Relaxed structures: Ge7Si

Biaxial strain was applied to Ge7Si in the (001) plane. Positive strain is tensile. Indices refer to the conventional cell of the ordered crystal (Cmm2). On the hexagonal axes of the simpler crystal in which Si and Ge aren't told apart, (001) is of the type {10-10}. The atoms and the rest of the lattice relaxed, so that the only stress is the imposed one.

Ge7Si (Cmm2), relaxed in r2SCAN (VASP):
{"group": "Cmm2", "cell": {"a": 7.941, "b": 13.123, "c": 6.876}, "sites": [["Ge", "4e", 0, 0.0938, 0.833], ["Ge", "4e", 0, 0.1591, 0.1667], ["Ge", "4e", 0, 0.4059, 0.8398], ["Ge", "8f", 0.2464, 0.4059, 0.3303], ["Ge", "8f", 0.2488, 0.3438, 0.6664], ["Si", "4e", 0, 0.3433, 0.1671]]}

Ge7Si (Cmm2), relaxed in MS2 (VASP):
{"group": "Cmm2", "cell": {"a": 7.964, "b": 13.141, "c": 6.895}, "sites": [["Ge", "4e", 0, 0.0938, 0.1669], ["Ge", "4e", 0, 0.1591, 0.8331], ["Ge", "4e", 0, 0.4059, 0.16], ["Ge", "8f", 0.2463, 0.4058, 0.6699], ["Ge", "8f", 0.2487, 0.3439, 0.3337], ["Si", "4e", 0, 0.3433, 0.8329]]}

Ge7Si (Cmm2), relaxed in PBE (SIESTA):
{"group": "Cmm2", "cell": {"a": 8.135, "b": 13.4, "c": 7.04}, "sites": [["Ge", "4e", 0, 0.094, 0.8325], ["Ge", "4e", 0, 0.1594, 0.1664], ["Ge", "4e", 0, 0.4057, 0.8413], ["Ge", "8f", 0.2457, 0.4056, 0.3297], ["Ge", "8f", 0.2484, 0.3441, 0.6665], ["Si", "4e", 0, 0.3433, 0.1674]]}

Ge7Si (Cmm2), -1% biaxial strain in the (001) plane, relaxed in r2SCAN (VASP):
{"group": "Cmm2", "cell": {"a": 7.863, "b": 12.994, "c": 6.903}, "sites": [["Ge", "4e", 0, 0.0939, 0.1664], ["Ge", "4e", 0, 0.1588, 0.8339], ["Ge", "4e", 0, 0.4058, 0.1596], ["Ge", "8f", 0.2464, 0.4057, 0.669], ["Ge", "8f", 0.2487, 0.344, 0.3343], ["Si", "4e", 0, 0.3434, 0.8336]]}

Ge7Si (Cmm2), -1% biaxial strain in the (001) plane, relaxed in PBEsol (GPAW):
{"group": "Cmm2", "cell": {"a": 7.883, "b": 13.0, "c": 6.93}, "sites": [["Ge", "4e", 0, 0.0941, 0.8339], ["Ge", "4e", 0, 0.1586, 0.1659], ["Ge", "4e", 0, 0.4057, 0.8405], ["Ge", "8f", 0.2465, 0.4056, 0.3312], ["Ge", "8f", 0.2487, 0.3442, 0.6654], ["Si", "4e", 0, 0.3436, 0.1663]]}

Ge7Si (Cmm2), -1% biaxial strain in the (001) plane, relaxed in MS2 (VASP):
{"group": "Cmm2", "cell": {"a": 7.883, "b": 13.009, "c": 6.927}, "sites": [["Ge", "4e", 0, 0.0941, 0.8338], ["Ge", "4e", 0, 0.1588, 0.1661], ["Ge", "4e", 0, 0.4057, 0.8408], ["Ge", "8f", 0.2464, 0.4056, 0.3309], ["Ge", "8f", 0.2486, 0.3442, 0.6655], ["Si", "4e", 0, 0.3435, 0.1665]]}

Ge7Si (Cmm2), -1% biaxial strain in the (001) plane, relaxed in PBE (SIESTA):
{"group": "Cmm2", "cell": {"a": 8.054, "b": 13.267, "c": 7.067}, "sites": [["Ge", "4e", 0, 0.0941, 0.1667], ["Ge", "4e", 0, 0.1587, 0.834], ["Ge", "4e", 0, 0.4056, 0.1582], ["Ge", "8f", 0.2455, 0.4055, 0.6696], ["Ge", "8f", 0.2483, 0.3442, 0.3343], ["Si", "4e", 0, 0.3432, 0.8334]]}

Ge7Si (Cmm2), +1% biaxial strain in the (001) plane, relaxed in r2SCAN (VASP):
{"group": "Cmm2", "cell": {"a": 8.022, "b": 13.257, "c": 6.851}, "sites": [["Ge", "4e", 0, 0.0936, 0.8325], ["Ge", "4e", 0, 0.1593, 0.1674], ["Ge", "4e", 0, 0.4061, 0.8392], ["Ge", "8f", 0.2464, 0.406, 0.3296], ["Ge", "8f", 0.2488, 0.3437, 0.6671], ["Si", "4e", 0, 0.3432, 0.1677]]}

Ge7Si (Cmm2), +1% biaxial strain in the (001) plane, relaxed in PBEsol (GPAW):
{"group": "Cmm2", "cell": {"a": 8.042, "b": 13.263, "c": 6.862}, "sites": [["Ge", "4e", 0, 0.0937, 0.1677], ["Ge", "4e", 0, 0.1592, 0.8324], ["Ge", "4e", 0, 0.4061, 0.1611], ["Ge", "8f", 0.2465, 0.406, 0.6705], ["Ge", "8f", 0.2488, 0.3437, 0.3328], ["Si", "4e", 0, 0.3433, 0.8321]]}

Ge7Si (Cmm2), +1% biaxial strain in the (001) plane, relaxed in MS2 (VASP):
{"group": "Cmm2", "cell": {"a": 8.042, "b": 13.271, "c": 6.866}, "sites": [["Ge", "4e", 0, 0.0937, 0.1675], ["Ge", "4e", 0, 0.1593, 0.8324], ["Ge", "4e", 0, 0.4061, 0.1607], ["Ge", "8f", 0.2463, 0.406, 0.6706], ["Ge", "8f", 0.2487, 0.3437, 0.333], ["Si", "4e", 0, 0.3432, 0.8323]]}

Ge7Si (Cmm2), +1% biaxial strain in the (001) plane, relaxed in PBE (SIESTA):
{"group": "Cmm2", "cell": {"a": 8.216, "b": 13.535, "c": 7.018}, "sites": [["Ge", "4e", 0, 0.0938, 0.8321], ["Ge", "4e", 0, 0.1594, 0.1674], ["Ge", "4e", 0, 0.406, 0.8408], ["Ge", "8f", 0.2454, 0.4058, 0.329], ["Ge", "8f", 0.2484, 0.3438, 0.667], ["Si", "4e", 0, 0.343, 0.1678]]}

Ge7Si (Cmm2), +2% biaxial strain in the (001) plane, relaxed in r2SCAN (VASP):
{"group": "Cmm2", "cell": {"a": 8.101, "b": 13.388, "c": 6.827}, "sites": [["Ge", "4e", 0, 0.0934, 0.8318], ["Ge", "4e", 0, 0.1593, 0.168], ["Ge", "4e", 0, 0.4062, 0.8386], ["Ge", "8f", 0.2463, 0.4061, 0.329], ["Ge", "8f", 0.2488, 0.3435, 0.6677], ["Si", "4e", 0, 0.343, 0.1682]]}

Ge7Si (Cmm2), +2% biaxial strain in the (001) plane, relaxed in PBEsol (GPAW):
{"group": "Cmm2", "cell": {"a": 8.122, "b": 13.394, "c": 6.834}, "sites": [["Ge", "4e", 0, 0.0935, 0.1684], ["Ge", "4e", 0, 0.1594, 0.8317], ["Ge", "4e", 0, 0.4063, 0.1618], ["Ge", "8f", 0.2465, 0.4062, 0.6712], ["Ge", "8f", 0.2489, 0.3435, 0.3321], ["Si", "4e", 0, 0.343, 0.8315]]}

Ge7Si (Cmm2), +2% biaxial strain in the (001) plane, relaxed in MS2 (VASP):
{"group": "Cmm2", "cell": {"a": 8.122, "b": 13.403, "c": 6.838}, "sites": [["Ge", "4e", 0, 0.0935, 0.8318], ["Ge", "4e", 0, 0.1596, 0.1682], ["Ge", "4e", 0, 0.4063, 0.8387], ["Ge", "8f", 0.2463, 0.4061, 0.3287], ["Ge", "8f", 0.2488, 0.3435, 0.6678], ["Si", "4e", 0, 0.3431, 0.1683]]}

Ge7Si (Cmm2), +2% biaxial strain in the (001) plane, relaxed in PBE (SIESTA):
{"group": "Cmm2", "cell": {"a": 8.298, "b": 13.669, "c": 6.989}, "sites": [["Ge", "4e", 0, 0.0935, 0.1685], ["Ge", "4e", 0, 0.1597, 0.8319], ["Ge", "4e", 0, 0.4062, 0.1599], ["Ge", "8f", 0.2456, 0.4059, 0.6719], ["Ge", "8f", 0.2484, 0.3436, 0.3322], ["Si", "4e", 0, 0.343, 0.8316]]}

Ge7Si (Cmm2), +2% biaxial strain in the (001) plane, other dimensions held, relaxed in r2SCAN (VASP):
{"group": "Cmm2", "cell": {"a": 8.101, "b": 13.388, "c": 6.877}, "sites": [["Ge", "4e", 0, 0.0935, 0.8321], ["Ge", "4e", 0, 0.1592, 0.1675], ["Ge", "4e", 0, 0.4061, 0.839], ["Ge", "8f", 0.2462, 0.406, 0.3294], ["Ge", "8f", 0.2488, 0.3436, 0.6674], ["Si", "4e", 0, 0.343, 0.1678]]}

Ge7Si (Cmm2), +2% biaxial strain in the (001) plane, other dimensions held, relaxed in PBEsol (GPAW):
{"group": "Cmm2", "cell": {"a": 8.122, "b": 13.394, "c": 6.897}, "sites": [["Ge", "4e", 0, 0.0936, 0.1678], ["Ge", "4e", 0, 0.1592, 0.8324], ["Ge", "4e", 0, 0.4062, 0.1611], ["Ge", "8f", 0.2464, 0.406, 0.6707], ["Ge", "8f", 0.2488, 0.3436, 0.3327], ["Si", "4e", 0, 0.3432, 0.832]]}

Ge7Si (Cmm2), +2% biaxial strain in the (001) plane, other dimensions held, relaxed in MS2 (VASP):
{"group": "Cmm2", "cell": {"a": 8.122, "b": 13.403, "c": 6.898}, "sites": [["Ge", "4e", 0, 0.0936, 0.8322], ["Ge", "4e", 0, 0.1594, 0.1677], ["Ge", "4e", 0, 0.4061, 0.8392], ["Ge", "8f", 0.2463, 0.406, 0.3292], ["Ge", "8f", 0.2487, 0.3437, 0.6673], ["Si", "4e", 0, 0.3432, 0.1679]]}

Ge7Si (Cmm2), +2% biaxial strain in the (001) plane, other dimensions held, relaxed in PBE (SIESTA):
{"group": "Cmm2", "cell": {"a": 8.298, "b": 13.669, "c": 7.041}, "sites": [["Ge", "4e", 0, 0.0937, 0.1678], ["Ge", "4e", 0, 0.1596, 0.8321], ["Ge", "4e", 0, 0.4061, 0.1597], ["Ge", "8f", 0.2456, 0.4058, 0.6715], ["Ge", "8f", 0.2485, 0.3437, 0.3326], ["Si", "4e", 0, 0.3431, 0.8321]]}
